Monoclinic AuP2 from first principles

This crystal was built from AgP2 (P21/c) by replacing Ag by Au.

We optimised the atoms and lattice with plane-wave r2SCAN in our DFT code, keeping the symmetry. We then ran evGW0@r2SCAN (VASP) on the result.

Computing times, on virtual CPUs of a shared AMD EPYC server
Method | k-points | One run
r2SCAN (our DFT code) | 6×7×5 | 2.7 min on 1 CPU
r2SCAN+rVV10+SOC (our DFT code) | 6×7×5 | 2.6 min on 4 CPUs
TASK (GPAW) | 6×7×5 | not given
LC-ωPBE (VASP) | 3×4×3 | not given
HSE06 (VASP) | 3×4×3 | not given
evGW0@r2SCAN (VASP) | 2×2×2 | not given
One run is the wall time to compute the 12-atom cell from scratch, at fixed geometry with those k-points, plus any analysis of its bands, orbitals and charges, which differs between methods.

The evGW0@r2SCAN gap is rough, as its basis and k-mesh aren't fully converged. The formation energy's elemental references include orthorhombic P. For the thermal conductivity, force constants were fitted to randomly displaced supercells, with k-meshes of their own, for the phonons' Boltzmann equation with three-phonon, four-phonon and isotope scattering. The crystal is perfect, ordered and at its 0 K volume, and conduction and scattering by electrons are left out. With r2SCAN or PBEsol, half of about 90 measured crystals came within a fifth and nine in ten within a factor of 2, not counting the softest and most anharmonic, for which no value is given. Heat that tunnels between modes is added, by Wigner's formula. A learned potential lacks long-range dipole forces, and is typically 10 to 25% from DFT.

Method | Band gap (eV) | Formation energy (eV/atom) | Volume per atom (Å³) | Mean lattice thermal conductivity at 300 K (W/(m K))
r2SCAN | 0.16 | −0.062 | 19.17 | 2.96
evGW0@r2SCAN | 0.26 | n/a | n/a | n/a

LC-ωPBE typically makes a semiconductor's gap 4.5 eV too wide. The hybrid LC-ωPBE in the program VASP disagrees on the band gap, giving 4.50 eV. The hybrid HSE06 in the program VASP disagrees on the band gap, giving 0.55 eV. G0W0@PBEsol in the program VASP has no result, as it needs a gap in the underlying bands, and they have none.

At 0 K, r2SCAN finds no imaginary vibration at the zone centre, though PBEsol in our DFT code finds a vibration that is very soft or unstable.

The crystal is monoclinic, P21/c (No. 14), with a = 5.892 Å, b = 5.081 Å, c = 8.077 Å, β = 108.0°. Its sites are P 4e (0.272, 0.187, 0.233), 4e (0.587, 0.394, 0.413); Au 4e (0.883, 0.368, 0.108).